Relaxed structures: Y2ScAlO6

Films of Y2ScAlO6 with (010) faces were cut to different thicknesses. Each has the bulk's composition, and bare surfaces. Indices refer to the conventional cell of the ordered crystal (P21/c). The in-plane lattice was held at the bulk's, and all atoms relaxed.

Y2ScAlO6 (P21/c), relaxed in PBEsol:
{"group": "P2_1/c", "cell": {"a": 5.27, "b": 5.531, "c": 9.229, "beta": 124.49}, "sites": [["Al", "2d", 0.5, 0, 0.5], ["O", "4e", 0.1514, 0.5398, 0.7611], ["O", "4e", 0.2626, 0.1888, 0.5554], ["O", "4e", 0.3742, 0.7076, 0.5593], ["Sc", "2a", 0, 0, 0], ["Y", "4e", 0.2676, 0.5629, 0.2499]]}

Y2ScAlO6 (P21/c), relaxed in r2SCAN:
{"group": "P2_1/c", "cell": {"a": 5.293, "b": 5.548, "c": 9.266, "beta": 124.55}, "sites": [["Al", "2d", 0.5, 0, 0.5], ["O", "4e", 0.1537, 0.539, 0.7617], ["O", "4e", 0.2625, 0.1884, 0.5544], ["O", "4e", 0.3736, 0.7083, 0.5584], ["Sc", "2a", 0, 0, 0], ["Y", "4e", 0.2666, 0.562, 0.2498]]}

The (010) surface of Y2ScAlO6 (P21/c), 5.5 Å film, relaxed in HSE06:
20
Lattice="5.2836 -0.0004 0 -0.0448 7.6246 0 0 0 18.0617" pbc="T T F"
O 4.437 3.701 6.725
O 4.24 0.152 6.807
Y 5.059 5.769 7.336
O 2.094 1.771 7.501
Sc 2.725 3.7 7.71
Y 5.2 1.832 7.827
Al 2.764 0.075 7.887
O 2.997 5.795 7.904
O 0.966 4.275 8.645
O 1.018 7.238 8.591
O 3.63 0.462 9.417
O 3.682 3.426 9.471
O 0.377 1.983 10.158
Al 0.1 3.887 10.175
Y 2.536 5.645 10.235
Sc 0.061 7.513 10.352
O 4.714 5.583 10.561
Y 2.44 1.957 10.725
O 1.576 3.965 11.255
O 1.773 7.513 11.337

The (010) surface of Y2ScAlO6 (P21/c), 5.5 Å film, relaxed in PBEsol:
20
Lattice="5.2697 0.0002 0 -0.0437 7.6064 0 0 0 18.0617" pbc="T T F"
O 4.441 3.694 6.732
O 4.25 0.158 6.808
Y 5.052 5.756 7.348
O 2.075 1.764 7.497
Sc 2.713 3.688 7.688
Al 2.755 0.074 7.874
Y 5.172 1.834 7.86
O 2.975 5.781 7.873
O 1.016 7.211 8.623
O 0.972 4.27 8.656
O 3.629 0.467 9.406
O 3.673 3.408 9.439
O 0.362 1.978 10.189
Al 0.098 3.877 10.188
Y 2.516 5.638 10.202
Sc 0.056 7.491 10.373
O 4.688 5.567 10.565
Y 2.439 1.953 10.714
O 1.593 3.961 11.254
O 1.784 7.497 11.33

The (010) surface of Y2ScAlO6 (P21/c), 5.5 Å film, relaxed in r2SCAN:
20
Lattice="5.2932 0.0018 0 -0.0416 7.6325 0 0 0 18.0617" pbc="T T F"
O 4.453 3.706 6.714
O 4.255 0.16 6.807
Y 5.077 5.779 7.335
O 2.097 1.767 7.502
Sc 2.728 3.705 7.689
Y 5.203 1.843 7.842
Al 2.769 0.075 7.879
O 2.991 5.807 7.875
O 1.028 7.244 8.613
O 0.97 4.271 8.651
O 3.638 0.456 9.411
O 3.695 3.429 9.449
O 0.365 1.99 10.186
Al 0.101 3.89 10.183
Y 2.536 5.659 10.219
Sc 0.06 7.52 10.373
O 4.723 5.584 10.56
Y 2.451 1.962 10.726
O 1.587 3.976 11.254
O 1.786 7.522 11.347

The (010) surface of Y2ScAlO6 (P21/c), 8.3 Å film, relaxed in HSE06:
30
Lattice="5.2836 -0.0004 0 -0.0448 7.6246 0 0 0 20.8274" pbc="T T F"
O 4.329 0.172 6.848
O 4.523 3.711 6.756
O 2.102 1.772 7.357
Y 5.106 5.772 7.443
Sc 2.737 3.681 7.622
O 2.942 5.795 7.737
Al 2.774 0.112 7.795
Y 5.264 1.877 7.872
O 1.075 7.254 8.644
O 1.014 4.251 8.815
O 3.6 0.446 9.368
O 3.703 3.408 9.361
Y 2.469 5.663 10.009
O 0.56 1.995 10.268
Sc 0 0 10.414
Al -0.022 3.812 10.414
O 4.679 5.629 10.56
Y 2.77 1.961 10.818
O 1.536 4.217 11.466
O 1.639 7.179 11.459
O 4.225 3.373 12.013
O 4.164 0.371 12.184
Y -0.025 5.747 12.956
Al 2.465 7.512 13.032
O 2.297 1.829 13.09
Sc 2.502 3.943 13.205
Y 0.133 1.852 13.385
O 3.137 5.852 13.47
O 0.91 7.452 13.979
O 0.716 3.913 14.071

The (010) surface of Y2ScAlO6 (P21/c), 8.3 Å film, relaxed in PBEsol:
30
Lattice="5.2697 0.0002 0 -0.0437 7.6064 0 0 0 20.8274" pbc="T T F"
O 4.333 0.171 6.849
O 4.516 3.7 6.77
O 2.088 1.768 7.348
Y 5.094 5.755 7.453
Sc 2.724 3.67 7.621
O 2.927 5.78 7.73
Al 2.764 0.11 7.786
Y 5.245 1.873 7.892
O 1.072 7.233 8.656
O 1.012 4.241 8.821
O 3.592 0.45 9.366
O 3.688 3.394 9.358
Y 2.462 5.654 10.005
O 0.564 1.989 10.275
Sc 0 0 10.414
Al -0.022 3.803 10.414
O 4.662 5.618 10.553
Y 2.764 1.952 10.822
O 1.538 4.213 11.469
O 1.634 7.157 11.461
O 4.214 3.365 12.007
O 4.154 0.373 12.171
Y -0.019 5.733 12.935
Al 2.462 7.497 13.042
O 2.299 1.827 13.097
Sc 2.502 3.936 13.206
Y 0.132 1.852 13.374
O 3.138 5.839 13.479
O 0.893 7.435 13.979
O 0.71 3.907 14.058

The (010) surface of Y2ScAlO6 (P21/c), 8.3 Å film, relaxed in r2SCAN:
30
Lattice="5.2932 0.0018 0 -0.0416 7.6325 0 0 0 20.8274" pbc="T T F"
O 4.535 3.715 6.747
O 4.338 0.176 6.841
O 2.109 1.771 7.352
Y 5.122 5.781 7.436
Sc 2.741 3.686 7.611
O 2.942 5.807 7.725
Al 2.778 0.112 7.786
Y 5.273 1.882 7.874
O 1.081 7.267 8.644
O 1.016 4.25 8.817
O 3.605 0.443 9.362
O 3.712 3.414 9.356
Y 2.478 5.671 10.008
O 0.557 2 10.276
Sc 0 0 10.414
Al -0.021 3.816 10.414
O 4.695 5.635 10.551
Y 2.773 1.963 10.819
O 1.54 4.22 11.472
O 1.646 7.191 11.465
O 4.235 3.385 12.01
O 4.17 0.367 12.184
Y -0.022 5.752 12.953
Al 2.474 7.523 13.041
O 2.309 1.827 13.102
Sc 2.511 3.948 13.216
Y 0.13 1.854 13.391
O 3.142 5.863 13.475
O 0.913 7.458 13.987
O 0.716 3.919 14.08

The (010) surface of Y2ScAlO6 (P21/c), 11.1 Å film, relaxed in HSE06:
40
Lattice="5.2836 -0.0004 0 -0.0448 7.6246 0 0 0 23.593" pbc="T T F"
O 4.501 3.714 6.752
O 4.316 0.164 6.852
O 2.098 1.763 7.345
Y 5.091 5.767 7.449
Sc 2.722 3.68 7.642
Al 2.762 0.103 7.801
Y 5.256 1.878 7.828
O 2.933 5.793 7.752
O 1.066 7.245 8.657
O 0.997 4.267 8.793
O 3.561 0.416 9.392
O 3.674 3.386 9.377
Y 2.448 5.69 10.033
O 0.562 1.993 10.146
Sc 0.003 0.039 10.408
Al -0.02 3.786 10.359
O 4.669 5.629 10.527
Y 2.699 1.916 10.824
O 1.502 4.218 11.45
O 1.592 7.168 11.585
O 4.256 3.355 12.008
O 4.166 0.405 12.143
Y 0.035 5.729 12.769
O 2.05 1.817 13.066
Sc 2.622 3.851 13.185
Al 2.6 7.598 13.234
O 3.181 5.805 13.447
Y 5.112 1.877 13.56
O 0.896 4.229 14.201
O 1.01 7.198 14.216
O 3.661 0.455 14.8
O 3.73 3.433 14.936
O 0.313 1.981 15.841
Al 0.098 3.916 15.792
Y 2.592 5.691 15.765
Sc 0.058 7.493 15.951
Y 2.472 1.955 16.144
O 4.717 5.575 16.248
O 1.652 3.977 16.741
O 1.837 7.526 16.841

The (010) surface of Y2ScAlO6 (P21/c), 11.1 Å film, relaxed in PBEsol:
40
Lattice="5.2697 0.0002 0 -0.0437 7.6064 0 0 0 23.593" pbc="T T F"
O 4.495 3.703 6.767
O 4.319 0.164 6.853
O 2.084 1.76 7.339
Y 5.08 5.751 7.458
Sc 2.71 3.67 7.643
O 2.92 5.778 7.749
Al 2.752 0.102 7.795
Y 5.237 1.874 7.85
O 1.062 7.226 8.67
O 0.996 4.261 8.799
O 3.555 0.422 9.393
O 3.658 3.374 9.378
Y 2.441 5.679 10.031
O 0.566 1.987 10.151
Sc 0.005 0.038 10.411
Al -0.019 3.778 10.362
O 4.653 5.618 10.524
Y 2.694 1.91 10.83
O 1.502 4.212 11.453
O 1.593 7.152 11.586
O 4.25 3.349 12.007
O 4.159 0.409 12.14
Y 0.037 5.713 12.763
O 2.041 1.814 13.069
Sc 2.618 3.842 13.182
Al 2.594 7.582 13.231
O 3.179 5.79 13.442
Y 5.098 1.876 13.562
O 0.898 4.225 14.2
O 1.001 7.177 14.215
O 3.653 0.458 14.794
O 3.719 3.423 14.923
Y 2.58 5.677 15.743
O 0.307 1.975 15.844
Al 0.096 3.905 15.798
Sc 0.053 7.473 15.95
Y 2.467 1.948 16.135
O 4.697 5.564 16.254
O 1.662 3.967 16.74
O 1.838 7.507 16.826

The (010) surface of Y2ScAlO6 (P21/c), 11.1 Å film, relaxed in r2SCAN:
40
Lattice="5.2932 0.0018 0 -0.0416 7.6325 0 0 0 23.593" pbc="T T F"
O 4.512 3.718 6.74
O 4.324 0.168 6.841
O 2.104 1.762 7.339
Y 5.107 5.776 7.437
Sc 2.726 3.685 7.628
O 2.934 5.805 7.738
Al 2.766 0.102 7.79
Y 5.264 1.882 7.828
O 1.072 7.258 8.654
O 0.999 4.267 8.791
O 3.568 0.416 9.382
O 3.683 3.395 9.369
Y 2.458 5.696 10.03
O 0.558 1.998 10.151
Sc 0.004 0.038 10.406
Al -0.018 3.791 10.357
O 4.685 5.634 10.519
Y 2.703 1.919 10.821
O 1.506 4.219 11.449
O 1.602 7.182 11.588
O 4.27 3.367 12.005
O 4.174 0.404 12.144
Y 0.035 5.734 12.772
O 2.059 1.817 13.074
Sc 2.63 3.855 13.187
Al 2.608 7.608 13.236
O 3.184 5.815 13.442
Y 5.125 1.881 13.564
O 0.901 4.232 14.211
O 1.015 7.21 14.224
O 3.666 0.451 14.802
O 3.739 3.443 14.939
Al 0.099 3.918 15.803
Y 2.597 5.698 15.765
O 0.309 1.988 15.855
Sc 0.058 7.501 15.965
Y 2.481 1.959 16.156
O 4.73 5.579 16.254
O 1.657 3.983 16.752
O 1.845 7.533 16.853
